Relaxed structures: ZrTaTi2Si4

Biaxial strain was applied to ZrTaTi2Si4 in the (001) plane. Positive strain is tensile. Indices refer to the conventional cell of the ordered crystal (Cmmm). The atoms and the rest of the lattice relaxed, so that the only stress is the imposed one.

ZrTaTi2Si4 (Cmmm), -0.75% biaxial strain in the (001) plane, relaxed in PBEsol (VASP):
{"group": "Cmmm", "cell": {"a": 7.291, "b": 8.864, "c": 3.787}, "sites": [["Si", "4h", 0.2422, 0.5, 0.5], ["Si", "4j", 0, 0.2629, 0.5], ["Ta", "2b", 0, 0.5, 0], ["Ti", "4e", 0.25, 0.25, 0], ["Zr", "2a", 0, 0, 0]]}

ZrTaTi2Si4 (Cmmm), -1.5% biaxial strain in the (001) plane, relaxed in PBEsol (VASP):
{"group": "Cmmm", "cell": {"a": 7.236, "b": 8.797, "c": 3.821}, "sites": [["Si", "4h", 0.2424, 0.5, 0.5], ["Si", "4j", 0, 0.2616, 0.5], ["Ta", "2b", 0, 0.5, 0], ["Ti", "4e", 0.25, 0.25, 0], ["Zr", "2a", 0, 0, 0]]}

ZrTaTi2Si4 (Cmmm), -2.25% biaxial strain in the (001) plane, relaxed in PBEsol (VASP):
{"group": "Cmmm", "cell": {"a": 7.181, "b": 8.73, "c": 3.851}, "sites": [["Si", "4g", 0.2425, 0, 0], ["Si", "4i", 0, 0.2397, 0], ["Ta", "2d", 0, 0, 0.5], ["Ti", "4f", 0.25, 0.25, 0.5], ["Zr", "2c", 0, 0.5, 0.5]]}

ZrTaTi2Si4 (Cmmm), -2.25% biaxial strain in the (001) plane, other dimensions held, relaxed in PBEsol (VASP):
{"group": "Cmmm", "cell": {"a": 7.181, "b": 8.73, "c": 3.754}, "sites": [["Si", "4g", 0.2429, 0, 0], ["Si", "4i", 0, 0.2391, 0], ["Ta", "2d", 0, 0, 0.5], ["Ti", "4f", 0.25, 0.25, 0.5], ["Zr", "2c", 0, 0.5, 0.5]]}
